Relaxed structures: Sn2Sb2Te5

Films of Sn2Sb2Te5 with (010) faces were cut to different thicknesses. Each has the bulk's composition, and bare surfaces. Indices refer to the conventional cell of the ordered crystal (Cm). The in-plane lattice was held at the bulk's, and all atoms relaxed.

The (010) surface of Sn2Sb2Te5 (Cm), 6.2 Å film, relaxed in PBEsol (VASP):
18
Lattice="9.6977 0.0007 0 -0.0391 9.6875 0 0 0 16.0926" pbc="T T F"
Te 6.713 8.738 6.118
Te 2.942 1.039 6.543
Te 8.862 2.942 6.544
Te 4.722 4.784 6.553
Te 1.053 6.617 6.603
Sb 5.879 1.937 6.74
Sn 7.549 5.891 6.662
Sn 9.583 9.562 6.681
Sb 3.894 7.9 6.782
Sb 8.763 3.057 9.311
Sn 2.719 1.047 9.431
Sn 4.754 4.718 9.412
Sb 1.011 6.78 9.352
Te 5.921 1.773 9.49
Te 7.772 5.884 9.55
Te 3.994 7.785 9.548
Te 9.552 9.628 9.54
Te 1.884 3.894 9.975

The (010) surface of Sn2Sb2Te5 (Cm), 9.3 Å film, relaxed in PBEsol (VASP):
27
Lattice="9.6977 0.0007 0 -0.0391 9.6875 0 0 0 19.1853" pbc="T T F"
Te 6.734 8.711 6.111
Te 2.994 0.937 6.591
Sb 5.94 2.087 6.606
Te 8.788 2.926 6.581
Te 4.834 4.775 6.573
Sn 7.574 5.927 6.622
Te 0.982 6.723 6.602
Sb 3.686 7.908 6.596
Sn 9.504 9.595 6.641
Sn 2.804 0.96 9.593
Te 5.95 1.762 9.593
Sb 8.776 2.986 9.593
Te 1.947 3.823 9.593
Sn 4.827 4.658 9.593
Te 7.77 5.914 9.593
Sb 1.074 6.73 9.593
Te 3.969 7.766 9.593
Te 9.581 9.604 9.593
Sn 9.504 9.595 12.544
Te 2.994 0.937 12.595
Sb 5.94 2.087 12.58
Te 8.788 2.926 12.605
Te 4.834 4.775 12.612
Sn 7.574 5.927 12.564
Te 0.982 6.723 12.583
Sb 3.686 7.908 12.59
Te 6.734 8.711 13.075

The (010) surface of Sn2Sb2Te5 (Cm), 12.4 Å film, relaxed in PBEsol (VASP):
36
Lattice="9.6977 0.0007 0 -0.0391 9.6875 0 0 0 22.2779" pbc="T T F"
Te 6.666 8.729 6.038
Te 2.891 0.962 6.444
Te 8.792 2.914 6.542
Te 4.763 4.755 6.466
Sn 7.563 5.925 6.638
Te 1.032 6.625 6.568
Sb 5.955 2.05 6.716
Sb 3.889 7.956 6.698
Sn 9.644 9.537 6.666
Sn 2.743 1.047 9.428
Sb 8.771 3.072 9.404
Sn 4.802 4.688 9.41
Sb 1.083 6.802 9.384
Te 5.896 1.768 9.54
Te 7.727 5.857 9.578
Te 3.942 7.782 9.567
Te 9.557 9.61 9.567
Te 1.852 3.896 9.99
Te 6.681 8.74 12.288
Te 2.898 1.013 12.7
Te 8.81 2.939 12.711
Te 4.727 4.766 12.711
Te 1.027 6.612 12.737
Sn 7.572 5.891 12.849
Sb 5.952 1.959 12.894
Sb 3.903 7.915 12.874
Sn 9.632 9.532 12.868
Sn 2.734 1.081 15.64
Sb 8.757 3.112 15.58
Sn 4.815 4.693 15.612
Sb 1.086 6.893 15.562
Te 5.901 1.782 15.71
Te 3.924 7.758 15.736
Te 7.72 5.806 15.834
Te 9.593 9.6 15.812
Te 1.837 3.885 16.24
